Crystal record: Mg2YCu9 (R-3m)

The starting structure is a calculated one from the Alexandria database (agm003210718).

We optimised the atoms and lattice with plane-wave r2SCAN in our DFT code, keeping the symmetry. For comparison we relaxed it with PBEsol (our DFT code), the machine-learned potential PET-OMat-S and the hybrid HSE06 (our DFT code).

Computing times, on virtual CPUs of a shared AMD EPYC server
Method | k-points | One run
r2SCAN (our DFT code) | 7×7×7 | 86 s on 1 CPU
r2SCAN (VASP) | 7×7×7 | not given
PBEsol (our DFT code) | 7×7×7 | 55 s on 1 CPU
LAK (VASP) | 7×7×7 | not given
OFR2 (VASP) | 7×7×7 | not given
HSE06 (our DFT code) | 7×7×7 | 41 s on 16 CPUs
PET-OMat-S | n/a | under 1 s on 1 CPU
One run is the wall time to compute the 12-atom cell from scratch, at fixed geometry with those k-points, plus any analysis of its bands, orbitals and charges, which differs between methods.

HSE06 tends to make a metal's bands too wide and its moments too large, so a GGA is often nearer to measurement. The density of states is a broadened average over interpolated bands, and can be 20% or more from the value at the Fermi level itself. The k-mesh alone can make changes of about 3% in the density of states, so its trend here is hardly resolved.

{"space_group": "R-3m (No. 166, hexagonal axes)", "abc_angstrom": [4.976, 4.976, 23.931], "angles": [90, 90, 120], "sites": [["Mg", "6c", 0, 0, 0.1452], ["Cu", "3b", 0, 0, 0.5], ["Cu", "6c", 0, 0, 0.3331], ["Cu", "18h", 0.5011, 0.0022, 0.0845], ["Y", "3a", 0, 0, 0]]}

At 0 K, PBEsol finds no imaginary vibration at the zone centre.

Property | Method and value
Formation energy (eV/atom) | r2SCAN gives −0.170, PBEsol gives −0.171, PET-OMat-S gives −0.178, HSE06 gives −0.163
Bulk modulus (GPa) | PBEsol gives 115, PET-OMat-S gives 99
Density of states within 0.4 eV of E_F (states/eV per atom) | r2SCAN gives 0.42, PBEsol gives 0.44, HSE06 gives 0.35
Shear modulus (GPa) | PBEsol gives 49, PET-OMat-S gives 39

A sample of this composition has been made, with a cell that fits P63/mmc (Kong et al., 2016).